Magnetic moments of Gd2AuAl6Si4 (R-3m)

The starting structure is Materials Project mp-638442.

Method
VASP relaxed the atoms and the lattice in PBE+U, with PBE PAW potentials (Al, Si, Gd, Au), a 520 eV cutoff, Gaussian smearing of 0.1 eV, U = 6 eV on Gd f and 7×7×7 k-points along the computed cell's own vectors. The spins are collinear and spin–orbit coupling is left out, so no moment has an orbital part. An atom's moment is the part within a sphere round it, so the atoms' moments needn't add up to the cell's. In a test, a search of spin orders like the one below ended with antiparallel spins for three in four known antiferromagnets, and with parallel ones for seven in eight ferromagnets.

Computing times, on virtual CPUs of a shared Intel Xeon server
Method | k-points | Work | Runs | Total CPU time
PBE+U (VASP) | 7×7×7 | 1 cell of 13 atoms, relaxed | 7 | 28 h
A total includes any relaxation, mostly from another method's geometry, and further runs for band edges, spin states, other properties or references, whose cells and meshes can differ.

The PBE+U formation energy is against the pure elements, each relaxed by the same method, and has no fitted corrections. In a test on known compounds, such values lay typically 0.05 eV per atom from measured enthalpies, and over 0.18 in one case of ten. It doesn't show whether the crystal is stable against other compounds.

Results
Net spin moment of the 13-atom cell: PBE+U gives 14.41 μB
Formation energy: PBE+U gives −0.385 eV/atom
Volume: PBE+U gives 20.06 Å³ per atom

In PBE+U the state given has parallel spins, and no gap or one of under 0.1 eV. Its spins started with sizes of 7 μB on Gd. The crystal was first relaxed from a start with parallel spins, and two other patterns of signs were then tried at that geometry. The first state is the one given. The nearest other had antiparallel spins that cancel, and lay within 1 meV per atom of Gd of it, above or below. So small a difference leaves the true order open. The relaxation kept the symmetry of the atoms and their starting spins. Any distortions of under 0.02 Å were then averaged out.

Structure
The crystal is trigonal (R-3m). Its 13-atom cell in POSCAR format:
Gd2AuAl6Si4
1.0
4.2146 0 0
-2.1073 -3.65 0
0 2.4333 -16.9498
Al Si Gd Au
6 4 2 1
Direct
0.8146 0.6293 0.4439
0.9485 0.897 0.8455
0.1854 0.3707 0.5561
0.0515 0.103 0.1545
0.3174 0.6348 0.9522
0.6826 0.3652 0.0478
0.2665 0.5331 0.7996
0.7335 0.4669 0.2004
0.8647 0.7293 0.594
0.1353 0.2707 0.406
0.4341 0.8682 0.3024
0.5659 0.1318 0.6976
0 0 0

Spin moments in μB, in the same order of atoms:
PBE+U: 0.00 −0.01 0.00 −0.01 0.00 0.00 −0.02 −0.02 −0.02 −0.02 6.93 6.93 −0.01

Experiment
The measured lattice constant a is 4.1749 Å at 293 K (Latturner et al., 2003), while PBE+U gives 4.215 Å. The measured lattice constant c is 50.593 Å at 293 K (Latturner et al., 2003), while PBE+U gives 50.849 Å.